Relaxed structures from a DFT study of SnO2 (P42/mnm) with Si on 4.17% of the Sn sites (1.1×10²¹ cm⁻³); periodic array of neutral dopants, at the undoped r2SCAN lattice

They can include metastable forms, forms that only their symmetry keeps from distorting, and reference structures, such as a clean host or a free molecule. Many lattices were held, and may come from another functional.

A doped cell (48 O, 1 Si and 23 Sn atoms), relaxed in r2SCAN on the undoped crystal's lattice:
72
Lattice="0 9.5187 0 -9.5187 0 0 4.7593 4.7593 9.6027" pbc="T T T"
Sn -4.76 0 0
Si -0.001 0 0
O -8.189 1.33 0
O -3.34 1.478 0
O -6.253 3.265 0
O -1.478 3.34 0
Sn -4.759 4.76 0
Sn 0 4.76 0
O -8.041 6.18 0
O -3.265 6.253 0
O -6.18 8.041 0
O -1.33 8.188 0
O -0.86 0.859 1.39
O -8.659 8.659 1.391
O -5.703 0.907 1.597
Sn -7.189 2.33 1.578
Sn -2.35 2.35 1.576
O -8.612 3.816 1.597
O -3.829 3.83 1.602
O -5.69 5.689 1.602
O -0.907 5.703 1.597
Sn -7.169 7.169 1.576
Sn -2.33 7.189 1.578
O -3.815 8.612 1.597
Sn 0 9.518 3.113
O -6.23 3.288 3.188
O -1.433 3.272 3.183
Sn -4.759 4.76 3.211
Sn 0 4.76 3.195
O -3.288 6.231 3.187
O 1.434 6.247 3.183
O -6.246 8.085 3.183
O -1.439 8.079 3.197
Sn -4.759 9.519 3.195
O -3.272 10.953 3.183
O 1.44 10.958 3.197
Sn -2.379 2.379 4.801
Sn 2.379 2.379 4.801
O -3.837 3.838 4.833
O 0.922 3.838 4.801
O -5.681 5.681 4.833
O -0.922 5.681 4.801
Sn -2.38 7.139 4.802
Sn 2.38 7.139 4.801
O -3.838 8.597 4.801
O 0.921 8.597 4.77
O -5.682 10.44 4.801
O -0.922 10.44 4.769
O -6.199 3.32 6.405
O -1.486 3.324 6.419
Sn 0 4.759 6.408
O -3.32 6.199 6.406
O 1.486 6.193 6.42
O -6.194 8.031 6.42
O -1.471 8.047 6.416
Sn -4.76 9.518 6.408
Sn 0 9.519 6.392
O -3.325 11.005 6.419
O 1.471 10.99 6.415
Sn -4.759 4.759 6.489
O -0.945 5.665 8.006
Sn -2.43 7.089 8.025
Sn 2.409 7.109 8.027
O -3.853 8.575 8.006
O 0.93 8.589 8
O -0.93 10.449 8.001
O 3.853 10.463 8.005
Sn -2.41 11.928 8.027
Sn 2.429 11.948 8.025
O 0.944 13.372 8.006
O 3.9 5.619 8.212
O -3.9 13.418 8.211
